Relaxed structures: Cd3HgTe4

Films of Cd3HgTe4 with (11-20) faces were cut to different thicknesses. Each has the bulk's composition, and bare surfaces. The in-plane lattice was held at the bulk's, and all atoms relaxed.

Cd3HgTe4 (P3m1), relaxed in HSE06:
{"group": "P3m1", "cell": {"a": 4.637, "c": 15.196}, "sites": [["Cd", "1a", 0, 0, 0.2499], ["Cd", "1c", "2/3", "1/3", 0.0001], ["Cd", "1c", "2/3", "1/3", 0.5001], ["Hg", "1a", 0, 0, 0.7497], ["Te", "1a", 0, 0, 0.0626], ["Te", "1a", 0, 0, 0.5624], ["Te", "1c", "2/3", "1/3", 0.3126], ["Te", "1c", "2/3", "1/3", 0.8125]]}

The (11-20) surface of Cd3HgTe4 (P3m1), 4.6 Å film, relaxed in HSE06:
16
Lattice="15.2018 0 0 0 8.0319 0 0 0 15.2938" pbc="T T F"
Te 6.507 4.097 6.26
Te 14.114 4.053 6.262
Te 2.714 6.616 6.26
Te 10.311 6.664 6.268
Hg 3.939 4.32 7.291
Cd 11.543 4.381 7.27
Cd 0.139 6.335 7.274
Cd 7.738 6.37 7.288
Hg 3.939 0.304 8.003
Cd 11.543 0.365 8.024
Cd 0.139 2.319 8.019
Cd 7.738 2.354 8.006
Te 14.114 0.037 9.032
Te 6.507 0.081 9.033
Te 2.714 2.6 9.034
Te 10.311 2.648 9.025

The (11-20) surface of Cd3HgTe4 (P3m1), 4.6 Å film, relaxed in PBEsol:
16
Lattice="15.0384 0 0 0 7.9458 0 0 0 15.2938" pbc="T T F"
Te 2.676 6.532 6.247
Te 13.96 4.021 6.253
Te 6.442 4.074 6.254
Te 10.202 6.575 6.261
Hg 3.896 4.261 7.308
Cd 11.422 4.32 7.291
Cd 0.135 6.278 7.291
Cd 7.662 6.316 7.312
Hg 3.896 0.289 7.986
Cd 11.422 0.347 8.003
Cd 0.135 2.305 8.002
Cd 7.662 2.344 7.982
Te 13.96 0.049 9.04
Te 6.442 0.101 9.04
Te 2.676 2.559 9.047
Te 10.202 2.602 9.033

The (11-20) surface of Cd3HgTe4 (P3m1), 4.6 Å film, relaxed in r2SCAN:
16
Lattice="15.2026 0 0 0 8.0273 0 0 0 15.2938" pbc="T T F"
Te 2.708 6.61 6.241
Te 14.114 4.045 6.256
Te 6.508 4.102 6.252
Te 10.311 6.663 6.264
Hg 3.938 4.314 7.304
Cd 11.548 4.383 7.278
Cd 0.141 6.327 7.278
Cd 7.742 6.369 7.3
Hg 3.938 0.3 7.99
Cd 11.548 0.369 8.016
Cd 0.141 2.313 8.016
Cd 7.742 2.356 7.994
Te 14.114 0.031 9.038
Te 6.508 0.089 9.041
Te 10.311 2.649 9.03
Te 2.708 2.596 9.053

The (11-20) surface of Cd3HgTe4 (P3m1), 6.9 Å film, relaxed in HSE06:
24
Lattice="15.2018 0 0 0 8.0319 0 0 0 17.5876" pbc="T T F"
Te 14.212 3.846 6.31
Te 6.613 3.857 6.319
Te 10.414 6.847 6.313
Te 2.798 6.863 6.302
Cd 11.593 4.436 6.96
Hg 4.012 4.475 6.964
Cd 0.172 6.263 6.953
Cd 7.792 6.273 6.973
Te 2.752 2.706 8.794
Cd 7.421 2.734 8.794
Te 10.34 2.688 8.794
Cd 15.052 2.76 8.794
Hg 3.553 7.923 8.794
Cd 11.229 7.95 8.794
Te 6.519 8.01 8.794
Te 14.146 8.017 8.794
Cd 11.593 4.436 10.628
Hg 4.012 4.475 10.624
Cd 0.172 6.263 10.635
Cd 7.792 6.273 10.615
Te 14.212 3.846 11.277
Te 6.613 3.857 11.269
Te 10.414 6.847 11.274
Te 2.798 6.863 11.285

The (11-20) surface of Cd3HgTe4 (P3m1), 6.9 Å film, relaxed in PBEsol:
24
Lattice="15.0384 0 0 0 7.9458 0 0 0 17.5876" pbc="T T F"
Te 6.545 3.815 6.333
Te 14.057 3.803 6.324
Te 2.762 6.795 6.309
Te 10.303 6.777 6.328
Hg 3.96 4.427 7.016
Cd 11.471 4.397 7.02
Cd 0.171 6.19 7.009
Cd 7.715 6.197 7.034
Te 6.446 0.011 8.794
Te 13.986 0.016 8.794
Te 2.709 2.643 8.794
Te 10.225 2.628 8.794
Cd 7.352 2.744 8.794
Cd 14.886 2.764 8.794
Hg 3.536 7.801 8.794
Cd 11.114 7.831 8.794
Hg 3.96 4.427 10.572
Cd 11.471 4.397 10.568
Cd 0.171 6.19 10.578
Cd 7.715 6.197 10.554
Te 6.545 3.815 11.254
Te 14.057 3.803 11.264
Te 2.762 6.795 11.278
Te 10.303 6.777 11.26

The (11-20) surface of Cd3HgTe4 (P3m1), 6.9 Å film, relaxed in r2SCAN:
24
Lattice="15.2026 0 0 0 8.0273 0 0 0 17.5876" pbc="T T F"
Te 14.21 3.843 6.306
Te 6.619 3.856 6.316
Te 10.416 6.846 6.31
Te 2.791 6.866 6.283
Cd 11.599 4.446 6.989
Hg 4.017 4.485 6.989
Cd 0.176 6.249 6.976
Cd 7.803 6.26 7.005
Te 2.744 2.695 8.794
Cd 7.418 2.742 8.794
Te 10.336 2.677 8.794
Cd 15.051 2.776 8.794
Hg 3.532 7.88 8.794
Cd 11.232 7.933 8.794
Te 6.51 8.011 8.794
Te 14.147 8.022 8.794
Cd 11.599 4.446 10.599
Hg 4.017 4.485 10.599
Cd 0.176 6.249 10.612
Cd 7.803 6.26 10.582
Te 14.21 3.843 11.282
Te 6.619 3.856 11.272
Te 10.416 6.846 11.278
Te 2.791 6.866 11.305

The (11-20) surface of Cd3HgTe4 (P3m1), 9.2 Å film, relaxed in HSE06:
32
Lattice="15.2018 0 0 0 8.0319 0 0 0 19.8814" pbc="T T F"
Te 6.627 3.914 6.27
Te 14.218 3.904 6.258
Te 2.808 6.798 6.268
Te 10.424 6.798 6.266
Hg 4.044 4.456 7.046
Cd 11.631 4.444 7.063
Cd 0.212 6.257 7.067
Cd 7.833 6.271 7.074
Cd 15.101 2.711 8.638
Hg 3.668 7.985 8.644
Cd 11.292 7.997 8.647
Cd 7.485 2.712 8.657
Te 6.56 0 8.839
Te 2.774 2.687 8.824
Te 10.367 2.68 8.839
Te 14.17 8.029 8.846
Te 6.56 4.016 11.043
Te 14.17 4.013 11.035
Te 10.367 6.696 11.043
Te 2.774 6.703 11.058
Hg 3.668 3.969 11.238
Cd 11.292 3.982 11.235
Cd 7.485 6.728 11.225
Cd 15.101 6.727 11.243
Hg 4.044 0.44 12.835
Cd 11.631 0.428 12.818
Cd 0.212 2.241 12.814
Cd 7.833 2.255 12.808
Te 2.808 2.782 13.613
Te 10.424 2.782 13.616
Te 6.627 7.93 13.612
Te 14.218 7.92 13.624

The (11-20) surface of Cd3HgTe4 (P3m1), 9.2 Å film, relaxed in PBEsol:
32
Lattice="15.0384 0 0 0 7.9458 0 0 0 19.8814" pbc="T T F"
Te 6.563 3.872 6.298
Te 14.064 3.859 6.286
Te 2.769 6.732 6.286
Te 10.316 6.727 6.294
Hg 3.998 4.414 7.097
Cd 11.513 4.406 7.132
Cd 0.211 6.181 7.129
Cd 7.76 6.193 7.143
Cd 7.407 2.707 8.677
Cd 14.934 2.705 8.66
Hg 3.631 7.871 8.667
Cd 11.172 7.889 8.668
Te 2.735 2.638 8.835
Te 6.489 0.021 8.853
Te 14.013 0.016 8.861
Te 10.252 2.631 8.855
Te 6.489 3.994 11.028
Te 14.013 3.989 11.021
Te 2.735 6.611 11.046
Te 10.252 6.604 11.027
Hg 3.631 3.899 11.215
Cd 11.172 3.916 11.213
Cd 7.407 6.68 11.204
Cd 14.934 6.677 11.221
Cd 11.513 0.434 12.75
Cd 7.76 2.22 12.739
Hg 3.998 0.442 12.784
Cd 0.211 2.208 12.753
Te 2.769 2.76 13.595
Te 10.316 2.754 13.587
Te 6.563 7.845 13.583
Te 14.064 7.831 13.595

The (11-20) surface of Cd3HgTe4 (P3m1), 9.2 Å film, relaxed in r2SCAN:
32
Lattice="15.2026 0 0 0 8.0273 0 0 0 19.8814" pbc="T T F"
Te 6.636 3.913 6.268
Te 14.217 3.9 6.256
Te 2.8 6.803 6.253
Te 10.427 6.796 6.264
Hg 4.054 4.473 7.065
Cd 11.642 4.456 7.096
Cd 0.219 6.239 7.094
Cd 7.848 6.256 7.108
Cd 15.097 2.722 8.644
Cd 7.482 2.722 8.664
Hg 3.655 7.948 8.655
Cd 11.291 7.983 8.652
Te 6.557 0.009 8.838
Te 14.168 0.004 8.845
Te 2.766 2.675 8.813
Te 10.363 2.671 8.84
Te 6.557 4.022 11.043
Te 14.168 4.018 11.036
Te 10.363 6.685 11.042
Te 2.766 6.688 11.068
Hg 3.655 3.935 11.226
Cd 11.291 3.969 11.23
Cd 7.482 6.736 11.217
Cd 15.097 6.735 11.238
Cd 11.642 0.443 12.785
Hg 4.054 0.459 12.816
Cd 0.219 2.226 12.788
Cd 7.848 2.242 12.773
Te 2.8 2.789 13.629
Te 10.427 2.782 13.617
Te 6.636 7.927 13.613
Te 14.217 7.913 13.625

The (11-20) surface of Cd3HgTe4 (P3m1), 11.5 Å film, relaxed in HSE06:
40
Lattice="15.2018 0 0 0 8.0319 0 0 0 22.1752" pbc="T T F"
Te 6.655 3.889 6.287
Te 14.251 3.881 6.277
Te 2.837 6.817 6.275
Te 10.453 6.817 6.281
Cd 11.657 4.449 7.019
Hg 4.069 4.467 7.006
Cd 0.235 6.252 7.019
Cd 7.857 6.261 7.03
Cd 7.499 2.718 8.706
Cd 15.116 2.725 8.695
Hg 3.683 7.974 8.682
Cd 11.303 7.985 8.696
Te 6.571 0.008 8.769
Te 14.178 0.011 8.768
Te 2.786 2.677 8.764
Te 10.376 2.668 8.768
Hg 3.712 4.013 11.088
Te 6.581 4.005 11.088
Cd 11.32 4.005 11.088
Te 14.185 4 11.088
Te 2.782 6.718 11.088
Cd 7.512 6.706 11.088
Te 10.381 6.706 11.088
Cd 15.116 6.702 11.088
Te 6.571 0.008 13.406
Te 14.178 0.011 13.407
Te 2.786 2.677 13.412
Te 10.376 2.668 13.407
Cd 7.499 2.718 13.469
Cd 15.116 2.725 13.48
Hg 3.683 7.974 13.493
Cd 11.303 7.985 13.479
Cd 7.857 6.261 15.145
Cd 11.657 4.449 15.156
Hg 4.069 4.467 15.169
Cd 0.235 6.252 15.156
Te 6.655 3.889 15.888
Te 14.251 3.881 15.899
Te 2.837 6.817 15.9
Te 10.453 6.817 15.894

The (11-20) surface of Cd3HgTe4 (P3m1), 11.5 Å film, relaxed in PBEsol:
40
Lattice="15.0384 0 0 0 7.9458 0 0 0 22.1752" pbc="T T F"
Te 6.59 3.845 6.329
Te 14.097 3.834 6.318
Te 10.345 6.747 6.324
Te 2.797 6.751 6.302
Hg 4.02 4.423 7.071
Cd 11.538 4.412 7.104
Cd 0.235 6.175 7.096
Cd 7.784 6.181 7.114
Cd 7.424 2.71 8.735
Cd 14.953 2.715 8.724
Hg 3.652 7.868 8.704
Cd 11.186 7.881 8.727
Te 6.503 0.026 8.8
Te 14.022 0.028 8.799
Te 2.749 2.632 8.791
Te 10.263 2.621 8.8
Hg 3.664 3.976 11.088
Te 6.507 3.969 11.088
Cd 11.193 3.956 11.088
Te 14.026 3.963 11.088
Te 2.739 6.647 11.088
Cd 7.43 6.636 11.088
Te 10.266 6.626 11.088
Cd 14.943 6.634 11.088
Te 6.503 0.026 13.375
Te 14.022 0.028 13.376
Te 2.749 2.632 13.384
Te 10.263 2.621 13.376
Cd 7.424 2.71 13.441
Cd 11.186 7.881 13.448
Cd 14.953 2.715 13.452
Hg 3.652 7.868 13.471
Hg 4.02 4.423 15.104
Cd 11.538 4.412 15.072
Cd 0.235 6.175 15.079
Cd 7.784 6.181 15.061
Te 6.59 3.845 15.847
Te 14.097 3.834 15.857
Te 10.345 6.747 15.851
Te 2.797 6.751 15.873

The (11-20) surface of Cd3HgTe4 (P3m1), 11.5 Å film, relaxed in r2SCAN:
40
Lattice="15.2026 0 0 0 8.0273 0 0 0 22.1752" pbc="T T F"
Te 6.661 3.887 6.286
Te 14.252 3.875 6.276
Te 2.829 6.822 6.257
Te 10.458 6.814 6.281
Hg 4.077 4.483 7.028
Cd 0.243 6.234 7.048
Cd 11.67 4.461 7.054
Cd 7.873 6.242 7.065
Cd 7.498 2.725 8.71
Cd 15.116 2.733 8.699
Hg 3.678 7.951 8.678
Cd 11.304 7.973 8.7
Te 6.571 0.014 8.77
Te 14.176 0.017 8.769
Te 2.78 2.67 8.76
Te 10.374 2.66 8.769
Hg 3.703 4.005 11.088
Te 6.58 4.008 11.088
Cd 11.313 3.997 11.088
Te 14.178 4.001 11.088
Te 2.768 6.712 11.088
Cd 7.508 6.708 11.088
Te 10.377 6.697 11.088
Cd 15.105 6.702 11.088
Te 6.571 0.014 13.405
Te 14.176 0.017 13.406
Te 2.78 2.67 13.415
Te 10.374 2.66 13.406
Cd 7.498 2.725 13.465
Cd 15.116 2.733 13.476
Hg 3.678 7.951 13.497
Cd 11.304 7.973 13.475
Hg 4.077 4.483 15.147
Cd 11.67 4.461 15.121
Cd 0.243 6.234 15.128
Cd 7.873 6.242 15.11
Te 6.661 3.887 15.889
Te 14.252 3.875 15.899
Te 2.829 6.822 15.919
Te 10.458 6.814 15.894
